Crystal record: Co2SSe (I-42d)

This crystal was built from Mg2SSe (I-42d) by replacing Mg by Co.

PBEsol: plane-wave DFT (VASP), gave the structure
PET-OMat-S: machine-learned potential, relaxed for itself
r2SCAN: meta-GGA DFT (VASP), relaxed for itself
vdW-DF2: plane-wave DFT (VASP), relaxed for itself

Computing times, on virtual CPUs of a shared AMD EPYC server
Method | k-points | One run
PBEsol (VASP) | 8×8×8 | 2 min on 1 CPU
vdW-DF2 (VASP) | 8×8×8 | 3.1 min on 1 CPU
r2SCAN (VASP) | 8×8×8 | 3.4 min on 6 CPUs
HSE06 (VASP) | 5×5×5 | 38 min on 16 CPUs
PET-OMat-S | n/a | under 1 s on 1 CPU
One run is the wall time to compute the 8-atom cell from scratch, at fixed geometry with those k-points, plus any analysis of its bands, orbitals and charges, which differs between methods.

A machine-learned potential finds that this structure, once disturbed, distorts and gains at least 66 meV per atom. The properties listed below are for a state with no moment on Co. The formation energy's elemental references include the S8 molecule. vdW-DF2 is the second nonlocal van der Waals functional, made for molecules. The density of states is a broadened average over interpolated bands, and can be 20% or more from the value at the Fermi level itself.

The crystal is tetragonal (I-42d). Its primitive cell in POSCAR format:
Co2SSe
1.0
-2.4765 2.4765 5.1841
2.4765 -2.4765 5.1841
2.4765 2.4765 -5.1841
Co S Se
4 2 2
Direct
0.592 0.625 0.467
0.375 0.842 0.967
0.158 0.125 0.533
0.875 0.408 0.033
0.25 0.75 0.5
0.5 0.5 0
0.75 0.25 0.5
0 0 0

At 0 K, PBEsol finds it unstable, with imaginary vibration at the zone centre (down to 109i cm⁻¹).

Property | PBEsol | PET-OMat-S | r2SCAN | vdW-DF2
Formation energy (eV/atom) | −0.261 | −0.218 | n/a | −0.296
Volume per atom (Å³) | 15.90 | 16.78 | 16.24 | 18.32
Density of states at E_F (states/eV per atom) | 1.01 | n/a | 1.05 | 1.27
Highest phonon at Γ (cm⁻¹) | 440 | 409 | n/a | 351

It has no band gap in PBEsol, and the states at the Fermi level are mainly Co d.